Crystal record: In4S4TeSe (P1)

This crystal was derived from In2S2Se (C2; itself made from In2S3 by substitution) by replacing 50% of the Se by Te in an ordered pattern.

GPAW relaxed the cell in PBE, with GPAW's PBE PAW data sets, plane waves to 550 eV, Gaussian smearing of 0.02 eV. A copy was also relaxed with the machine-learned potential PET-OMat-S.

Computing times, on virtual CPUs of a shared server
Method | k-points | One run
PBE (GPAW) | 5×5×4 | 3.4 min on 4 CPUs
SCAN (VASP) | 5×5×4 | not given
HSE03 (VASP) | 3×3×2 | not given
PET-OMat-S | n/a | under 1 s on 1 CPU
One run is the wall time to compute the 10-atom cell from scratch, at fixed geometry with those k-points, plus any analysis of its bands, orbitals and charges, which differs between methods.

The formation energy's elemental references include the S8 molecule.

data_In4S4TeSe
_symmetry_space_group_name_H-M 'P1'
_symmetry_Int_Tables_number 1
_cell_length_a 6.792
_cell_length_b 6.89
_cell_length_c 7.244
_cell_angle_alpha 63.79
_cell_angle_beta 62.38
_cell_angle_gamma 60.55
loop_
_atom_site_label
_atom_site_fract_x
_atom_site_fract_y
_atom_site_fract_z
S1 0.449 0.2505 0.0007
S2 0.0409 0.9509 0.0051
S3 0.7448 0.5546 0.9938
S4 0.9543 0.0395 0.499
Te1 0.5528 0.7535 0.5048
Se1 0.2399 0.4599 0.4947
In1 0.8674 0.3134 0.6975
In2 0.6597 0.1773 0.301
In3 0.14 0.6265 0.8319
In4 0.3511 0.8739 0.1715

In has 4 S at 2.55 to 2.95, 1 Se at 2.67 to 2.96 and 1 Te at 2.89 to 2.94 Å.

Property | PBE | PET-OMat-S
Formation energy (eV/atom) | −0.444 | −0.431
Volume per atom (Å³) | 25.13 | 25.29
Bulk modulus (GPa) | n/a | 58

At 0 K, PET-OMat-S finds no imaginary vibration in a supercell of 80 atoms.